Relaxed structures: BiSbS3

In a sheet of BiSbS3, every Sb atom was replaced by P, Ga or As. Each began in the structure of BiSbS3, and the atoms and the in-plane lattice relaxed within its symmetry.

A sheet of BiSbS3, relaxed in PBEsol (VASP):
10
Lattice="9.1994 0 0 0 3.894 0 0 0 17.6945" pbc="T T F"
S 8.071 2.921 5.78
Sb 0.101 0.974 6.933
S 4.066 0.974 7.283
Bi 5.903 2.921 7.859
S 1.437 2.921 8.799
S 7.762 0.974 8.896
Bi 3.296 0.974 9.835
S 5.133 2.921 10.411
Sb 9.098 2.921 10.762
S 1.128 0.974 11.915

A sheet of BiPS3, unstable to distortion according to a learned potential, relaxed in PBEsol (VASP):
10
Lattice="10.8006 0 0 0 3.6476 0 0 0 18.9169" pbc="T T F"
S 8.977 2.736 7.125
S 5.86 0.912 7.798
P 10.191 0.912 8.011
S 1.355 2.736 8.967
Bi 7.141 2.736 9.147
Bi 3.659 0.912 9.77
S 9.446 0.912 9.95
P 0.61 2.736 10.906
S 4.941 2.736 11.119
S 1.823 0.912 11.792

A sheet of BiGaS3, unstable to distortion according to a learned potential, relaxed in PBEsol (VASP):
10
Lattice="10.5561 0 0 0 3.5876 0 0 0 19.0824" pbc="T T F"
S 8.948 2.691 7.209
S 5.683 0.897 7.863
Ga 10.085 0.897 8.259
S 1.284 2.691 8.63
Bi 7.02 2.691 9.16
Bi 3.536 0.897 9.922
S 9.272 0.897 10.453
Ga 0.471 2.691 10.823
S 4.873 2.691 11.219
S 1.608 0.897 11.873

A sheet of BiAsS3, relaxed in PBEsol (VASP):
10
Lattice="10.6386 0 0 0 3.7508 0 0 0 19.0456" pbc="T T F"
S 8.822 2.813 7.068
S 5.702 0.938 7.85
As 10.141 0.938 7.981
S 1.389 2.813 9.006
Bi 7.019 2.813 9.123
Bi 3.619 0.938 9.922
S 9.25 0.938 10.039
As 0.498 2.813 11.064
S 4.936 2.813 11.196
S 1.817 0.938 11.978

A sheet of BiAsS3, held on the lattice of BiSbS3, relaxed in PBEsol (VASP):
10
Lattice="9.2045 0 0 0 3.8944 0 0 0 17.6945" pbc="T T F"
S 8.179 2.921 5.995
As 9.145 0.974 7.145
S 4.149 0.974 7.24
Bi 5.932 2.921 7.916
S 1.416 2.921 8.708
S 7.788 0.974 8.987
Bi 3.272 0.974 9.779
As 0.059 2.921 10.549
S 5.055 2.921 10.455
S 1.025 0.974 11.699
